Relaxed structures: Ta2NbMo5

In Ta2NbMo5, every Nb atom was replaced by Ti, V or W. Each began in the structure of Ta2NbMo5, and the atoms and the lattice relaxed within its symmetry.

Ta2NbMo5 (I4/mmm), relaxed in PBEsol (our DFT code):
{"group": "I4/mmm", "cell": {"a": 4.495, "c": 12.717}, "sites": [["Mo", "2b", 0, 0, 0.5], ["Mo", "8g", 0, 0.5, 0.1234], ["Nb", "2a", 0, 0, 0], ["Ta", "4e", 0, 0, 0.2497]]}

Ta2NbMo5 (I4/mmm), relaxed in MS-PBEl (VASP):
{"group": "I4/mmm", "cell": {"a": 4.517, "c": 12.776}, "sites": [["Mo", "2b", 0, 0, 0.5], ["Mo", "8g", 0, 0.5, 0.1236], ["Nb", "2a", 0, 0, 0], ["Ta", "4e", 0, 0, 0.2496]]}

Ta2NbMo5 (I4/mmm), relaxed in r2SCAN+SOC (our DFT code):
{"group": "I4/mmm", "cell": {"a": 4.525, "c": 12.806}, "sites": [["Mo", "2b", 0, 0, 0.5], ["Mo", "8g", 0, 0.5, 0.1233], ["Nb", "2a", 0, 0, 0], ["Ta", "4e", 0, 0, 0.2496]]}

Ta2NbMo5 (I4/mmm), relaxed in HSE06 (our DFT code):
{"group": "I4/mmm", "cell": {"a": 4.508, "c": 12.754}, "sites": [["Mo", "2b", 0, 0, 0.5], ["Mo", "8g", 0, 0.5, 0.1229], ["Nb", "2a", 0, 0, 0], ["Ta", "4e", 0, 0, 0.2494]]}

Ta2NbMo5 (I4/mmm), relaxed in optB88-vdW (SIESTA):
{"group": "I4/mmm", "cell": {"a": 4.544, "c": 12.859}, "sites": [["Mo", "2b", 0, 0, 0.5], ["Mo", "8g", 0, 0.5, 0.1235], ["Nb", "2a", 0, 0, 0], ["Ta", "4e", 0, 0, 0.2496]]}

Ta2TiMo5 (I4/mmm), relaxed in r2SCAN (our DFT code):
{"group": "I4/mmm", "cell": {"a": 4.505, "c": 12.701}, "sites": [["Mo", "2b", 0, 0, 0.5], ["Mo", "8g", 0, 0.5, 0.1229], ["Ta", "4e", 0, 0, 0.2478], ["Ti", "2a", 0, 0, 0]]}

Ta2TiMo5 (I4/mmm), relaxed in PBEsol (our DFT code):
{"group": "I4/mmm", "cell": {"a": 4.473, "c": 12.617}, "sites": [["Mo", "2b", 0, 0, 0.5], ["Mo", "8g", 0, 0.5, 0.1228], ["Ta", "4e", 0, 0, 0.2481], ["Ti", "2a", 0, 0, 0]]}

Ta2TiMo5 (I4/mmm), relaxed in MS-PBEl (VASP):
{"group": "I4/mmm", "cell": {"a": 4.499, "c": 12.685}, "sites": [["Mo", "2b", 0, 0, 0.5], ["Mo", "8g", 0, 0.5, 0.1233], ["Ta", "4e", 0, 0, 0.248], ["Ti", "2a", 0, 0, 0]]}

Ta2TiMo5 (I4/mmm), relaxed in r2SCAN+SOC (our DFT code):
{"group": "I4/mmm", "cell": {"a": 4.504, "c": 12.7}, "sites": [["Mo", "2b", 0, 0, 0.5], ["Mo", "8g", 0, 0.5, 0.123], ["Ta", "4e", 0, 0, 0.2478], ["Ti", "2a", 0, 0, 0]]}

Ta2VMo5 (I4/mmm), relaxed in PBEsol (our DFT code):
{"group": "I4/mmm", "cell": {"a": 4.445, "c": 12.576}, "sites": [["Mo", "2b", 0, 0, 0.5], ["Mo", "8g", 0, 0.5, 0.1211], ["Ta", "4e", 0, 0, 0.2486], ["V", "2a", 0, 0, 0]]}

Ta2VMo5 (I4/mmm), relaxed in MS-PBEl (VASP):
{"group": "I4/mmm", "cell": {"a": 4.47, "c": 12.634}, "sites": [["Mo", "2b", 0, 0, 0.5], ["Mo", "8g", 0, 0.5, 0.1213], ["Ta", "4e", 0, 0, 0.2488], ["V", "2a", 0, 0, 0]]}

Ta2VMo5 (I4/mmm), relaxed in r2SCAN+SOC (our DFT code):
{"group": "I4/mmm", "cell": {"a": 4.474, "c": 12.658}, "sites": [["Mo", "2b", 0, 0, 0.5], ["Mo", "8g", 0, 0.5, 0.121], ["Ta", "4e", 0, 0, 0.2486], ["V", "2a", 0, 0, 0]]}

Ta2WMo5 (I4/mmm), relaxed in PBEsol (our DFT code):
{"group": "I4/mmm", "cell": {"a": 4.472, "c": 12.688}, "sites": [["Mo", "2b", 0, 0, 0.5], ["Mo", "8g", 0, 0.5, 0.1225], ["Ta", "4e", 0, 0, 0.2497], ["W", "2a", 0, 0, 0]]}

Ta2WMo5 (I4/mmm), relaxed in MS-PBEl (VASP):
{"group": "I4/mmm", "cell": {"a": 4.492, "c": 12.742}, "sites": [["Mo", "2b", 0, 0, 0.5], ["Mo", "8g", 0, 0.5, 0.1225], ["Ta", "4e", 0, 0, 0.2496], ["W", "2a", 0, 0, 0]]}

Ta2WMo5 (I4/mmm), relaxed in r2SCAN+SOC (our DFT code):
{"group": "I4/mmm", "cell": {"a": 4.502, "c": 12.765}, "sites": [["Mo", "2b", 0, 0, 0.5], ["Mo", "8g", 0, 0.5, 0.1223], ["Ta", "4e", 0, 0, 0.2496], ["W", "2a", 0, 0, 0]]}

Ta2WMo5 (I4/mmm), relaxed in HSE06 (our DFT code):
{"group": "I4/mmm", "cell": {"a": 4.487, "c": 12.726}, "sites": [["Mo", "2b", 0, 0, 0.5], ["Mo", "8g", 0, 0.5, 0.1218], ["Ta", "4e", 0, 0, 0.2495], ["W", "2a", 0, 0, 0]]}

Ta2WMo5 (I4/mmm), relaxed in optB88-vdW (SIESTA):
{"group": "I4/mmm", "cell": {"a": 4.522, "c": 12.826}, "sites": [["Mo", "2b", 0, 0, 0.5], ["Mo", "8g", 0, 0.5, 0.1226], ["Ta", "4e", 0, 0, 0.2498], ["W", "2a", 0, 0, 0]]}
